Relaxed structures: Fe3Co4NiB4

In Fe3Co4NiB4, one Fe atom in 9 (next to 4 B, 8 Co, 1 Fe and 2 Ni) was replaced by Mn, Zn or Ag. All runs used one cell of 36 atoms, in which the atoms and the lattice relaxed.

Fe3Co4NiB4 (Cmm2), spin-polarized, relaxed in r2SCAN:
{"group": "Cmm2", "cell": {"a": 4.143, "b": 7.205, "c": 7.062}, "sites": [["B", "4c", 0.25, 0.25, 0.2503], ["B", "4c", 0.25, 0.25, 0.753], ["Co", "4e", 0, 0.165, 0.5011], ["Co", "4e", 0, 0.3375, 0.9977], ["Fe", "2a", 0, 0, 0.1651], ["Fe", "2b", 0, 0.5, 0.335], ["Fe", "2b", 0, 0.5, 0.6631], ["Ni", "2a", 0, 0, 0.8326]]}

Fe3Co4NiB4 (Cmm2), spin-polarized, relaxed in PBEsol:
{"group": "Cmm2", "cell": {"a": 4.145, "b": 7.086, "c": 6.944}, "sites": [["B", "4c", 0.25, 0.25, 0.2482], ["B", "4c", 0.25, 0.25, 0.7517], ["Co", "4e", 0, 0.1664, 0.5], ["Co", "4e", 0, 0.336, 0.0017], ["Fe", "2a", 0, 0, 0.8298], ["Fe", "2b", 0, 0.5, 0.3366], ["Fe", "2b", 0, 0.5, 0.6654], ["Ni", "2a", 0, 0, 0.1651]]}

Mn substituting for Fe (next to 4 B, 8 Co, 1 Fe and 2 Ni) in Fe3Co4NiB4 (Cmm2), 1 in 9, spin-polarized, relaxed in r2SCAN:
{"group": "Cmm2", "cell": {"a": 7.21, "b": 12.456, "c": 7.072}, "sites": [["B", "4c", 0.25, 0.25, 0.2473], ["B", "4c", 0.25, 0.25, 0.7489], ["B", "8f", 0.2492, 0.0842, 0.2467], ["B", "8f", 0.2492, 0.417, 0.7488], ["Co", "4d", 0.1641, 0.5, 0.0024], ["Co", "4d", 0.1643, 0, 0.4984], ["Co", "8f", 0.1626, 0.167, 0.0018], ["Co", "8f", 0.1653, 0.3332, 0.4987], ["Fe", "2a", 0, 0, 0.8353], ["Fe", "2b", 0, 0.5, 0.6712], ["Fe", "4e", 0, 0.1664, 0.6658], ["Fe", "4e", 0, 0.1668, 0.3376], ["Fe", "4e", 0, 0.3331, 0.8347], ["Mn", "2b", 0, 0.5, 0.3371], ["Ni", "2a", 0, 0, 0.1678], ["Ni", "4e", 0, 0.3327, 0.1671]]}

Mn substituting for Fe (next to 4 B, 8 Co, 1 Fe and 2 Ni) in Fe3Co4NiB4 (Cmm2), 1 in 9, spin-polarized, relaxed in PBEsol:
{"group": "Cmm2", "cell": {"a": 7.098, "b": 12.424, "c": 6.944}, "sites": [["B", "4c", 0.25, 0.25, 0.2479], ["B", "4c", 0.25, 0.25, 0.7516], ["B", "8f", 0.2489, 0.0833, 0.2477], ["B", "8f", 0.2495, 0.4174, 0.7516], ["Co", "4d", 0.1639, 0.5, 0.0025], ["Co", "4d", 0.1656, 0, 0.5002], ["Co", "8f", 0.1636, 0.1667, 0.0013], ["Co", "8f", 0.1666, 0.3335, 0.5], ["Fe", "2a", 0, 0, 0.8301], ["Fe", "2b", 0, 0.5, 0.6654], ["Fe", "4e", 0, 0.1667, 0.6653], ["Fe", "4e", 0, 0.1668, 0.3365], ["Fe", "4e", 0, 0.3335, 0.8294], ["Mn", "2b", 0, 0.5, 0.3401], ["Ni", "2a", 0, 0, 0.1648], ["Ni", "4e", 0, 0.3337, 0.1654]]}

Zn substituting for Fe (next to 4 B, 8 Co, 1 Fe and 2 Ni) in Fe3Co4NiB4 (Cmm2), 1 in 9, spin-polarized, relaxed in r2SCAN:
{"group": "Cmm2", "cell": {"a": 7.215, "b": 12.461, "c": 7.063}, "sites": [["B", "4c", 0.25, 0.25, 0.2475], ["B", "4c", 0.25, 0.25, 0.7481], ["B", "8f", 0.2439, 0.0884, 0.2452], ["B", "8f", 0.2497, 0.0833, 0.7487], ["Co", "4d", 0.1632, 0, 0.4971], ["Co", "4d", 0.1679, 0.5, 0.0033], ["Co", "8f", 0.1621, 0.1675, 0.001], ["Co", "8f", 0.1664, 0.3333, 0.4996], ["Fe", "2a", 0, 0, 0.8351], ["Fe", "2b", 0, 0.5, 0.6736], ["Fe", "4e", 0, 0.1668, 0.6656], ["Fe", "4e", 0, 0.1686, 0.3383], ["Fe", "4e", 0, 0.3339, 0.8354], ["Ni", "2a", 0, 0, 0.1687], ["Ni", "4e", 0, 0.3348, 0.1677], ["Zn", "2b", 0, 0.5, 0.3386]]}

Zn substituting for Fe (next to 4 B, 8 Co, 1 Fe and 2 Ni) in Fe3Co4NiB4 (Cmm2), 1 in 9, spin-polarized, relaxed in PBEsol:
{"group": "Cmm2", "cell": {"a": 7.121, "b": 12.455, "c": 6.94}, "sites": [["B", "4c", 0.25, 0.25, 0.2475], ["B", "4c", 0.25, 0.25, 0.7499], ["B", "8f", 0.2408, 0.0892, 0.2459], ["B", "8f", 0.2494, 0.417, 0.7505], ["Co", "4d", 0.1644, 0, 0.4984], ["Co", "4d", 0.1688, 0.5, 0.0052], ["Co", "8f", 0.1632, 0.1675, 0.9991], ["Co", "8f", 0.1678, 0.333, 0.5002], ["Fe", "2a", 0, 0, 0.8306], ["Fe", "2b", 0, 0.5, 0.6803], ["Fe", "4e", 0, 0.1671, 0.6658], ["Fe", "4e", 0, 0.1685, 0.3373], ["Fe", "4e", 0, 0.3336, 0.8294], ["Ni", "2a", 0, 0, 0.1662], ["Ni", "4e", 0, 0.3355, 0.165], ["Zn", "2b", 0, 0.5, 0.3429]]}

Ag substituting for Fe (next to 4 B, 8 Co, 1 Fe and 2 Ni) in Fe3Co4NiB4 (Cmm2), 1 in 9, spin-polarized, relaxed in r2SCAN:
{"group": "Cmm2", "cell": {"a": 7.22, "b": 12.557, "c": 7.106}, "sites": [["Ag", "2b", 0, 0.5, 0.6628], ["B", "4c", 0.25, 0.25, 0.2516], ["B", "4c", 0.25, 0.25, 0.7526], ["B", "8f", 0.2417, 0.0919, 0.7547], ["B", "8f", 0.2485, 0.084, 0.2515], ["Co", "4d", 0.1619, 0, 0.5013], ["Co", "4d", 0.1707, 0.5, 0.9999], ["Co", "8f", 0.1631, 0.1673, 0.0001], ["Co", "8f", 0.1686, 0.3321, 0.498], ["Fe", "2a", 0, 0, 0.1644], ["Fe", "2b", 0, 0.5, 0.3194], ["Fe", "4e", 0, 0.1668, 0.3336], ["Fe", "4e", 0, 0.1686, 0.66], ["Fe", "4e", 0, 0.3337, 0.1656], ["Ni", "2a", 0, 0, 0.8301], ["Ni", "4e", 0, 0.3288, 0.8384]]}

Ag substituting for Fe (next to 4 B, 8 Co, 1 Fe and 2 Ni) in Fe3Co4NiB4 (Cmm2), 1 in 9, spin-polarized, relaxed in PBEsol:
{"group": "Cmm2", "cell": {"a": 7.121, "b": 12.562, "c": 6.978}, "sites": [["Ag", "2b", 0, 0.5, 0.3392], ["B", "4c", 0.25, 0.25, 0.2479], ["B", "4c", 0.25, 0.25, 0.7503], ["B", "8f", 0.2396, 0.0921, 0.2453], ["B", "8f", 0.2494, 0.0848, 0.7509], ["Co", "4d", 0.1628, 0, 0.5018], ["Co", "4d", 0.1736, 0.5, 0.0005], ["Co", "8f", 0.1636, 0.1677, 0.9986], ["Co", "8f", 0.1693, 0.3319, 0.5015], ["Fe", "2a", 0, 0, 0.8311], ["Fe", "2b", 0, 0.5, 0.6883], ["Fe", "4e", 0, 0.1672, 0.6663], ["Fe", "4e", 0, 0.1678, 0.3393], ["Fe", "4e", 0, 0.3335, 0.8284], ["Ni", "2a", 0, 0, 0.1679], ["Ni", "4e", 0, 0.3293, 0.1595]]}
